Relaxed structures: CuCl

In CuCl, one Cl atom in 16 was replaced by O, Se or Br. All runs used one cell of 32 atoms, in which the atoms and the lattice relaxed.

CuCl (Pa-3), relaxed in LDA (VASP):
{"group": "Pa-3", "cell": {"a": 6.342}, "sites": [["Cl", "8c", 0.1585, 0.1585, 0.1585], ["Cu", "8c", 0.1197, 0.6197, 0.8803]]}

O substituting for Cl in CuCl (Pa-3), 1 in 16, spin-polarized, relaxed in LDA (VASP):
{"group": "R3", "cell": {"a": 8.906, "c": 21.748}, "sites": [["Cl", "3a", 0, 0, 0.0778], ["Cl", "3a", 0, 0, 0.4189], ["Cl", "3a", 0, 0, 0.9241], ["Cl", "9b", 0.0435, 0.2693, 0.6933], ["Cl", "9b", 0.0457, 0.2731, 0.1927], ["Cl", "9b", 0.0989, 0.7045, 0.9713], ["Cl", "9b", 0.1016, 0.7092, 0.4773], ["Cu", "3a", 0, 0, 0.188], ["Cu", "3a", 0, 0, 0.3076], ["Cu", "3a", 0, 0, 0.6714], ["Cu", "3a", 0, 0, 0.8149], ["Cu", "9b", 0.0078, 0.7498, 0.0634], ["Cu", "9b", 0.0089, 0.7943, 0.5665], ["Cu", "9b", 0.0817, 0.4125, 0.604], ["Cu", "9b", 0.0845, 0.4164, 0.1036], ["O", "3a", 0, 0, 0.5813]]}

Se substituting for Cl in CuCl (Pa-3), 1 in 16, spin-polarized, relaxed in LDA (VASP):
{"group": "R3", "cell": {"a": 9.011, "c": 21.954}, "sites": [["Cl", "3a", 0, 0, 0.0774], ["Cl", "3a", 0, 0, 0.4209], ["Cl", "3a", 0, 0, 0.9206], ["Cl", "9b", 0.0411, 0.2677, 0.1924], ["Cl", "9b", 0.0433, 0.274, 0.6952], ["Cl", "9b", 0.1047, 0.7082, 0.473], ["Cl", "9b", 0.1112, 0.7171, 0.973], ["Cu", "3a", 0, 0, 0.1881], ["Cu", "3a", 0, 0, 0.3101], ["Cu", "3a", 0, 0, 0.6897], ["Cu", "3a", 0, 0, 0.811], ["Cu", "9b", 0.0053, 0.7523, 0.062], ["Cu", "9b", 0.0053, 0.7537, 0.5635], ["Cu", "9b", 0.0885, 0.4084, 0.6031], ["Cu", "9b", 0.0903, 0.4143, 0.1044], ["Se", "3a", 0, 0, 0.5819]]}

Br substituting for Cl in CuCl (Pa-3), 1 in 16, relaxed in LDA (VASP):
{"group": "R3", "cell": {"a": 8.995, "c": 22.076}, "sites": [["Br", "3a", 0, 0, 0.4215], ["Cl", "3a", 0, 0, 0.0797], ["Cl", "3a", 0, 0, 0.5791], ["Cl", "3a", 0, 0, 0.9206], ["Cl", "9b", 0.0449, 0.7734, 0.1942], ["Cl", "9b", 0.0475, 0.7753, 0.6924], ["Cl", "9b", 0.1044, 0.3931, 0.9729], ["Cl", "9b", 0.1053, 0.3964, 0.4737], ["Cu", "3a", 0, 0, 0.19], ["Cu", "3a", 0, 0, 0.3079], ["Cu", "3a", 0, 0, 0.6893], ["Cu", "3a", 0, 0, 0.8095], ["Cu", "9b", 0.0094, 0.2543, 0.5631], ["Cu", "9b", 0.0101, 0.2549, 0.0634], ["Cu", "9b", 0.0734, 0.6719, 0.1043], ["Cu", "9b", 0.087, 0.6723, 0.6035]]}
